Relaxed structures: HfSi2O6

A uniaxial stress strained HfSi2O6 along [010]. Positive strain is tensile. Indices refer to the conventional cell of the ordered crystal (C222). The atoms and the rest of the lattice relaxed, so that the only stress is the imposed one.

HfSi2O6 (C222), -2% uniaxial strain along [010], relaxed in PBE:
{"group": "C222", "cell": {"a": 5.226, "b": 9.703, "c": 6.085}, "sites": [["Hf", "2b", 0, 0.5, 0], ["O", "4h", 0, 0.2238, 0.5], ["O", "8l", 0.208, 0.3845, 0.1903], ["Si", "4k", 0.25, 0.25, 0.3462]]}

HfSi2O6 (C222), -1% uniaxial strain along [010], relaxed in PBE:
{"group": "C222", "cell": {"a": 5.22, "b": 9.802, "c": 6.053}, "sites": [["Hf", "2b", 0, 0.5, 0], ["O", "4h", 0, 0.2235, 0.5], ["O", "8l", 0.207, 0.3836, 0.1895], ["Si", "4k", 0.25, 0.25, 0.3453]]}

HfSi2O6 (C222), +1% uniaxial strain along [010], relaxed in PBE:
{"group": "C222", "cell": {"a": 5.206, "b": 10.0, "c": 5.986}, "sites": [["Hf", "2b", 0, 0.5, 0], ["O", "4h", 0, 0.2231, 0.5], ["O", "8l", 0.2053, 0.382, 0.1879], ["Si", "4k", 0.25, 0.25, 0.3432]]}

HfSi2O6 (C222), +2% uniaxial strain along [010], relaxed in PBE:
{"group": "C222", "cell": {"a": 5.201, "b": 10.099, "c": 5.951}, "sites": [["Hf", "2b", 0, 0.5, 0], ["O", "4h", 0, 0.2228, 0.5], ["O", "8l", 0.2043, 0.3813, 0.1871], ["Si", "4k", 0.25, 0.25, 0.3422]]}

HfSi2O6 (C222), +2% uniaxial strain along [010], other dimensions held, relaxed in PBE:
{"group": "C222", "cell": {"a": 5.213, "b": 10.099, "c": 6.02}, "sites": [["Hf", "2b", 0, 0.5, 0], ["O", "4h", 0, 0.2226, 0.5], ["O", "8l", 0.2012, 0.3809, 0.1882], ["Si", "4k", 0.25, 0.25, 0.3432]]}
